Computed properties of Ti6Nb3Fe2Co (Cmmm)

Ti6Nb3Fe2Co was built from Ti2NbCo (P4/mmm) by replacing 66.7% of the Co by Fe in an ordered pattern.

PBEsol: plane-wave DFT, gave the structure
PET-OMat-S: machine-learned potential, relaxed for itself
r2SCAN: meta-GGA DFT, relaxed for itself

Computing times, on virtual CPUs of a shared AMD EPYC server
Method | k-points | One run
PBEsol | 8×5×8 | 96 s on 2 CPUs
r2SCAN | 8×5×8 | 2.1 min on 2 CPUs
PET-OMat-S | n/a | under 1 s on 1 CPU
PBEsol+DMFT (w2dynamics) | 8×8×6 | not given
One run is the wall time to compute the 12-atom cell from scratch, at fixed geometry with those k-points, plus any analysis of its bands, orbitals and charges, which differs between methods. DMFT's k-points and times are for primitive cells, which can have fewer atoms, and one run covers its bands and all the iterations of its loop.

The density of states is a broadened average over interpolated bands, and can be 20% or more from the value at the Fermi level itself. The spins were started parallel, and another order may lie lower.

data_Ti6Nb3Fe2Co
_symmetry_space_group_name_H-M 'Cmmm'
_symmetry_Int_Tables_number 65
_cell_length_a 4.207
_cell_length_b 12.553
_cell_length_c 6.699
_cell_angle_alpha 90
_cell_angle_beta 90
_cell_angle_gamma 90
loop_
_atom_site_label
_atom_site_fract_x
_atom_site_fract_y
_atom_site_fract_z
Ti1 0 0.1679 0.285
Ti2 0 0.5 0.2838
Fe1 0 0.3342 0.5
Co1 0 0 0.5
Nb1 0 0.3339 0
Nb2 0 0 0

Formation energy (eV/atom): PBEsol gives −0.188, PET-OMat-S gives −0.168
Spin moment per atom (μB): PBEsol gives 0.05, r2SCAN gives 0.12
Volume per atom (Å³): PBEsol gives 14.74, PET-OMat-S gives 15.35
Bulk modulus (GPa): PBEsol gives 164, PET-OMat-S gives 148
Density of states within 0.4 eV of E_F (states/eV per atom): PBEsol gives 0.94, r2SCAN gives 0.81
Shear modulus (GPa): PBEsol gives 48, PET-OMat-S gives 50
Debye temperature from elasticity (K): PBEsol gives 361, PET-OMat-S gives 369

It has no band gap in PBEsol. The hybrid HSE06 in a DFT program has no result, as its electronic state failed the program's own checks. Dynamical mean-field theory (PBEsol+DMFT in w2dynamics; U = 7.3 eV and J = 0.88 eV on Co d; U = 6.6 eV and J = 0.82 eV on Fe d; U = 3 eV and J = 0.48 eV on Nb d; U = 3.7 eV and J = 0.57 eV on Ti d) describes the paramagnet at 600 K. Such results depend on U and J. The paramagnet is a Fermi liquid. It has a mass enhancement of 1.3 and no large unscreened d moment.

At 0 K, PBEsol finds no imaginary vibration at the zone centre. Its PBEsol energy of mixing from Ti2NbCo and Ti2NbFe in the P4/mmm structure is +5 meV/atom.